Relaxed structures: Lu2GeSiO7

One point defect at a time was put into Lu2GeSiO7: O vacancy (site 3 of 5); Lu vacancy; Cu interstitial. The perfect cell has 33 atoms. Its lattice was held, and the atoms relaxed.

Lu2GeSiO7 (Cm), relaxed in r2SCAN:
{"group": "Cm", "cell": {"a": 6.813, "b": 8.911, "c": 4.839, "beta": 102.25}, "sites": [["Ge", "2a", 0.2743, 0.5, 0.5911], ["Lu", "4b", 0.4988, 0.1929, 0.0013], ["O", "2a", 0.0109, 0, 0.5078], ["O", "2a", 0.1092, 0.5, 0.2652], ["O", "2a", 0.3946, 0, 0.7066], ["O", "4b", 0.2356, 0.1506, 0.2198], ["O", "4b", 0.2585, 0.3384, 0.7879], ["Si", "2a", 0.2251, 0, 0.4113]]}

Lu2GeSiO7 (Cm), relaxed in PBEsol:
{"group": "Cm", "cell": {"a": 6.787, "b": 8.904, "c": 4.845, "beta": 102.19}, "sites": [["Ge", "2a", 0.2722, 0.5, 0.5918], ["Lu", "4b", 0.4989, 0.193, 0.0013], ["O", "2a", 0.0115, 0, 0.5101], ["O", "2a", 0.1069, 0.5, 0.2637], ["O", "2a", 0.398, 0, 0.707], ["O", "4b", 0.2357, 0.1516, 0.2184], ["O", "4b", 0.2578, 0.337, 0.7886], ["Si", "2a", 0.2265, 0, 0.4107]]}

A neutral O vacancy (site 3 of 5) in Lu2GeSiO7 (Cm), 33-atom cell, relaxed in r2SCAN:
32
Lattice="-5.8193 0 -4.6881 -4.4 -4.4555 4.7591 -4.4 4.4555 4.7591" pbc="T T T"
Ge -5.139 0 -2.677
Si -7.757 0 -1.937
O -4.045 0 -1.251
O -8.028 -1.329 -1.025
O -8.028 1.329 -1.025
Lu -6.841 -2.783 0.129
Lu -6.841 2.783 0.129
O -8.913 -3.067 1.087
O -5.372 -1.439 1.054
O -5.372 1.439 1.054
O -8.913 3.067 1.087
O -2.758 0 1.345
O -9.757 0 1.439
Ge -5.697 0 1.979
O -7.368 0 2.472
Si -8.955 0 2.869
O -4.782 0 3.451
O -11.671 0 3.555
O -5.793 -3.109 3.717
O -5.793 3.109 3.717
O -9.228 -1.341 3.77
O -9.228 1.341 3.77
Lu -7.815 -2.751 4.719
Lu -4.385 -1.712 4.731
Lu -4.385 1.712 4.731
Lu -7.815 2.751 4.719
O -6.365 -1.431 5.737
O -6.365 1.431 5.737
O -10.736 0 6.207
Ge -6.649 0 6.699
O -8.329 0 7.17
Si -9.893 0 7.593

A neutral O vacancy (site 3 of 5) in Lu2GeSiO7 (Cm), 33-atom cell, relaxed in PBEsol:
32
Lattice="-5.7972 0 -4.6949 -4.3836 -4.4522 4.7665 -4.3836 4.4522 4.7665" pbc="T T T"
Ge -5.123 0 -2.681
Si -7.741 0 -1.937
O -4.017 0 -1.249
O -8.004 -1.337 -1.02
O -8.004 1.337 -1.02
Lu -6.817 -2.781 0.133
Lu -6.817 2.781 0.133
O -8.876 -3.058 1.084
O -5.348 -1.447 1.051
O -5.348 1.447 1.051
O -8.876 3.058 1.084
O -2.76 0 1.34
O -9.745 0 1.438
Ge -5.669 0 1.979
O -7.347 0 2.475
Si -8.94 0 2.878
O -4.745 0 3.457
O -11.604 0 3.566
O -5.773 -3.098 3.728
O -5.773 3.098 3.728
O -9.2 -1.351 3.783
O -9.2 1.351 3.783
Lu -7.787 -2.75 4.724
Lu -4.367 -1.712 4.734
Lu -4.367 1.712 4.734
Lu -7.787 2.75 4.724
O -6.335 -1.442 5.739
O -6.335 1.442 5.739
O -10.703 0 6.213
Ge -6.602 0 6.705
O -8.288 0 7.187
Si -9.858 0 7.608

A neutral O vacancy (site 3 of 5) in Lu2GeSiO7 (Cm), 33-atom cell, relaxed in HSE06:
32
Lattice="-5.8199 0 -4.689 -4.4059 -4.4789 4.7668 -4.4059 4.4789 4.7668" pbc="T T T"
Ge -5.139 0 -2.683
Si -7.746 0 -1.931
O -4.056 0 -1.25
O -8.017 -1.328 -1.022
O -8.017 1.328 -1.022
Lu -6.843 -2.802 0.131
Lu -6.843 2.802 0.131
O -8.932 -3.09 1.09
O -5.383 -1.437 1.056
O -5.383 1.437 1.056
O -8.932 3.09 1.09
O -2.75 0 1.354
O -9.762 0 1.454
Ge -5.707 0 1.981
O -7.376 0 2.476
Si -8.959 0 2.883
O -4.795 0 3.455
O -11.684 0 3.559
O -5.795 -3.132 3.726
O -5.795 3.132 3.726
O -9.228 -1.341 3.783
O -9.228 1.341 3.783
Lu -7.823 -2.773 4.732
Lu -4.394 -1.714 4.742
Lu -4.394 1.714 4.742
Lu -7.823 2.773 4.732
O -6.381 -1.428 5.743
O -6.381 1.428 5.743
O -10.744 0 6.225
Ge -6.664 0 6.707
O -8.341 0 7.184
Si -9.902 0 7.612

A neutral Lu vacancy in Lu2GeSiO7 (Cm), 33-atom cell, spin-polarized, relaxed in r2SCAN (doubtful):
32
Lattice="-5.8193 0 -4.6881 -4.4 -4.4555 4.7591 -4.4 4.4555 4.7591" pbc="T T T"
Ge -4.889 0.096 -2.655
O -6.463 0.544 -1.986
Si -7.979 -0.007 -1.891
O -3.776 0.008 -1.308
O -8.747 1.267 -1.173
O -8.126 -1.356 -1
Lu -6.845 -2.913 -0.009
Lu -10.11 -1.706 0.131
O -5.497 -1.382 0.963
O -8.785 -3.076 1.053
O -4.855 1.397 1.17
O -2.873 -0.124 1.324
O -9.445 3.021 1.414
O -9.717 -0.006 1.465
Ge -5.711 0.047 1.924
O -7.291 0.721 2.165
Si -8.721 0.106 2.745
O -8.391 -1.306 3.407
O -4.919 -0.08 3.487
O -11.876 -0.041 3.576
O -5.537 -3.22 3.821
O -9.234 1.21 3.839
O -5.851 3.042 3.784
Lu -7.579 -2.706 4.651
Lu -7.871 2.669 4.707
Lu -4.547 1.699 4.885
O -6.545 1.32 5.743
O -6.242 -1.497 5.782
O -10.876 0.065 6.372
Ge -6.742 -0.123 6.724
O -8.495 -0.293 6.872
Si -9.878 -0.108 7.675

A neutral Lu vacancy in Lu2GeSiO7 (Cm), 33-atom cell, spin-polarized, relaxed in PBEsol:
32
Lattice="-5.7972 0 -4.6949 -4.3836 -4.4522 4.7665 -4.3836 4.4522 4.7665" pbc="T T T"
Ge -4.842 0.081 -2.663
O -6.415 0.489 -1.967
Si -7.948 -0.055 -1.908
O -3.747 0.017 -1.282
O -8.715 1.23 -1.219
O -8.108 -1.396 -0.983
Lu -6.802 -2.884 0.056
Lu -10.097 -1.702 0.086
O -5.447 -1.355 0.93
O -8.783 -3.075 1.023
O -5.004 1.528 1.076
O -2.802 -0.201 1.296
O -9.317 2.979 1.423
O -9.719 -0.012 1.469
Ge -5.648 0.129 1.85
O -7.277 0.644 2.258
Si -8.732 0.059 2.773
O -8.437 -1.388 3.41
O -4.877 -0.058 3.453
O -11.764 -0.031 3.587
O -5.808 3.032 3.77
O -5.559 -3.208 3.879
O -9.217 1.168 3.886
Lu -7.812 2.652 4.702
Lu -7.623 -2.736 4.772
Lu -4.475 1.717 4.849
O -6.461 1.344 5.732
O -6.236 -1.476 5.777
O -10.875 0.128 6.407
Ge -6.683 -0.083 6.729
O -8.433 -0.197 6.935
Si -9.871 -0.073 7.682

A neutral Lu vacancy in Lu2GeSiO7 (Cm), 33-atom cell, spin-polarized, relaxed in HSE06 (doubtful):
32
Lattice="-5.8199 0 -4.689 -4.4059 -4.4789 4.7668 -4.4059 4.4789 4.7668" pbc="T T T"
Ge -4.895 0.1 -2.661
O -6.467 0.544 -1.985
Si -7.975 -0.02 -1.914
O -3.773 0.009 -1.326
O -8.742 1.279 -1.19
O -8.126 -1.35 -1.004
Lu -6.857 -2.921 -0.036
Lu -10.113 -1.705 0.153
O -5.508 -1.392 0.978
O -8.784 -3.092 1.065
O -4.87 1.395 1.215
O -2.887 -0.111 1.327
O -9.459 3.061 1.395
O -9.709 -0.004 1.478
Ge -5.724 0.008 1.966
O -7.292 0.697 2.179
Si -8.727 0.105 2.77
O -8.422 -1.3 3.447
O -4.898 -0.079 3.496
O -11.89 -0.02 3.567
O -5.537 -3.233 3.815
O -9.236 1.232 3.838
O -5.848 3.065 3.806
Lu -7.575 -2.728 4.641
Lu -7.882 2.7 4.718
Lu -4.569 1.698 4.92
O -6.569 1.319 5.748
O -6.259 -1.497 5.785
O -10.871 0.033 6.383
Ge -6.764 -0.125 6.727
O -8.514 -0.303 6.878
Si -9.869 -0.115 7.713

A neutral Cu interstitial in Lu2GeSiO7 (Cm), 33-atom cell, spin-polarized, relaxed in r2SCAN:
34
Lattice="-5.8193 0 -4.6881 -4.4 -4.4555 4.7591 -4.4 4.4555 4.7591" pbc="T T T"
Ge -4.626 -0.245 -2.853
O -6.305 -0.895 -2.781
Si -7.683 -0.358 -2.049
O -7.301 1.009 -1.261
O -4.055 -0.07 -1.231
O -8.186 -1.489 -0.995
Lu -6.673 2.674 -0.022
Lu -6.815 -2.804 0.113
Lu -10.381 1.789 0.327
O -8.905 -3.194 1.037
O -8.536 2.772 1.041
O -5.429 -1.417 1.109
O -5.294 1.451 1.107
O -2.911 -0.073 1.417
O -9.702 -0.047 1.438
Ge -5.651 0.038 2.057
O -7.323 0.17 2.509
Cu -3.035 2.048 2.741
Si -8.899 0.031 2.854
O -11.618 -0.005 3.544
O -4.8 0.071 3.575
O -5.935 -3.061 3.744
O -9.103 -1.326 3.742
O -9.266 1.34 3.773
O -5.861 3.165 3.795
Lu -7.832 -2.779 4.706
Lu -4.392 -1.732 4.726
Lu -7.873 2.682 4.795
O -6.416 -1.436 5.745
O -6.52 1.327 5.786
O -10.776 -0.036 6.227
Ge -6.828 -0.069 6.822
O -8.436 0.431 7.314
Si -9.981 0.039 7.651

A neutral Cu interstitial in Lu2GeSiO7 (Cm), 33-atom cell, spin-polarized, relaxed in PBEsol:
34
Lattice="-5.7972 0 -4.6949 -4.3836 -4.4522 4.7665 -4.3836 4.4522 4.7665" pbc="T T T"
Ge -4.496 -0.24 -2.868
O -6.232 -0.865 -2.796
Si -7.627 -0.352 -2.072
O -7.292 1.028 -1.267
O -4.03 -0.076 -1.195
O -8.144 -1.487 -1.008
Lu -6.649 2.662 -0.049
Lu -6.805 -2.782 0.112
Lu -10.154 -1.699 0.055
Lu -10.351 1.802 0.38
O -8.875 -3.165 1.026
O -8.494 2.72 1.039
O -5.427 -1.402 1.13
O -5.247 1.492 1.117
O -2.896 -0.079 1.4
O -9.644 -0.041 1.455
Ge -5.606 0.07 2.078
O -7.267 0.234 2.6
Cu -3.078 2.032 2.774
Si -8.856 0.039 2.886
O -11.609 -0.002 3.572
O -4.713 0.12 3.586
O -5.836 -3.091 3.769
O -9.056 -1.335 3.761
O -9.262 1.341 3.813
O -5.845 3.118 3.796
Lu -7.764 -2.784 4.719
Lu -7.853 2.658 4.832
O -6.351 -1.427 5.699
O -6.481 1.347 5.853
O -10.945 -0.033 6.287
Ge -6.822 -0.112 6.826
O -8.528 0.308 6.99
Si -9.993 0 7.641

A neutral Cu interstitial in Lu2GeSiO7 (Cm), 33-atom cell, spin-polarized, relaxed in HSE06:
34
Lattice="-5.8199 0 -4.689 -4.4059 -4.4789 4.7668 -4.4059 4.4789 4.7668" pbc="T T T"
Ge -4.624 -0.237 -2.858
O -6.297 -0.903 -2.783
Si -7.665 -0.353 -2.039
O -7.235 0.997 -1.262
O -4.055 -0.055 -1.237
O -8.188 -1.481 -0.987
Lu -6.679 2.684 -0.019
Lu -6.819 -2.819 0.122
Lu -10.384 1.82 0.329
O -8.918 -3.211 1.04
O -5.435 -1.414 1.114
O -5.289 1.451 1.106
O -8.538 2.8 1.056
O -2.9 -0.066 1.432
O -9.745 -0.029 1.469
Ge -5.663 0.043 2.057
O -7.35 0.155 2.461
Cu -3.032 2.012 2.755
Si -8.909 0.035 2.868
O -11.654 -0.007 3.56
O -4.855 0.058 3.594
O -5.896 -3.094 3.764
O -9.103 -1.323 3.755
O -9.264 1.338 3.795
O -5.887 3.185 3.804
Lu -7.829 -2.796 4.708
Lu -4.4 -1.716 4.76
Lu -7.89 2.723 4.803
O -6.454 -1.436 5.795
O -6.535 1.364 5.793
O -10.816 -0.022 6.254
Ge -6.804 -0.029 6.808
O -8.449 0.3 7.26
Si -9.994 0.025 7.663
